Tetragonal RuAl7 from first principles

RuAl7 was modelled from AgAl7 (P4/mmm) by replacing Ag by Ru.

r2SCAN: meta-GGA DFT (our DFT code), gave the structure
HSE06: hybrid DFT (our DFT code), relaxed for itself
PBEsol: plane-wave DFT (our DFT code), relaxed for itself

Computing times, on virtual CPUs of a shared AMD EPYC server
Method | k-points | One run
r2SCAN (our DFT code) | 10×10×5 | 27 s on 1 CPU
PBEsol (our DFT code) | 10×10×5 | 19 s on 1 CPU
r2SCAN+SOC (our DFT code) | 10×10×5 | 42 s on 1 CPU
r2SCAN-L (VASP) | 10×10×5 | not given
HSE06 (our DFT code) | 8×8×4 | 59 s on 2 CPUs
PBEsol+DMFT (w2dynamics) | 10×10×6 | not given
One run is the wall time to compute the 8-atom cell from scratch, at fixed geometry with those k-points, plus any analysis of its bands, orbitals and charges, which differs between methods. DMFT's k-points and times are for primitive cells, which can have fewer atoms, and one run covers its bands and all the iterations of its loop.

The resistivity is only the part that phonons cause in a perfect, ordered crystal, by the Boltzmann equation with harmonic phonons and no thermal expansion. In tests, half of 74 compounds measured 1.1 to 2 times r2SCAN's value, or 1.2 to 2.1 times PBEsol's, in part from their defects. A quarter measured more, carbides often several times as much, and a few about a third less than was computed. The mean over directions is the inverse of the mean conductivity, and is near a polycrystal's value. HSE06 tends to make a metal's bands too wide and its moments too large, so a GGA is often nearer to measurement.

The crystal is tetragonal (P4/mmm). Its primitive cell in JSON:
{"lattice_angstrom": [[3.8988, 0.0, 0.0], [0.0, 3.8988, 0.0], [0.0, 0.0, 7.9279]], "species": ["Al", "Al", "Al", "Al", "Al", "Al", "Al", "Ru"], "fractional": [[0.0, 0.0, 0.5], [0.5, 0.5, 0.0], [0.5, 0.5, 0.5], [0.0, 0.5, 0.2359], [0.0, 0.5, 0.7641], [0.5, 0.0, 0.2359], [0.5, 0.0, 0.7641], [0.0, 0.0, 0.0]]}

At 0 K, r2SCAN finds no imaginary vibration in a supercell of 144 atoms.

Property | r2SCAN | HSE06 | PBEsol
Formation energy (eV/atom) | −0.205 | −0.223 | −0.178
Volume per atom (Å³) | 15.06 | 15.18 | 15.14
Resistivity from phonons at 300 K (mean over directions), in μΩ cm | 11.32 | n/a | 12.65
Bulk modulus (GPa) | n/a | 114 | 112

It has no band gap in r2SCAN, and the states at the Fermi level are mainly Al p and Ru d. It has none in HSE06 either. Dynamical mean-field theory (PBEsol+DMFT in w2dynamics; U = 4.7 eV and J = 0.62 eV on Ru d) describes the paramagnet at 600 K. Such results depend on U and J. The paramagnet is a Fermi liquid. It has a mass enhancement of 1.0 and no large unscreened d moment.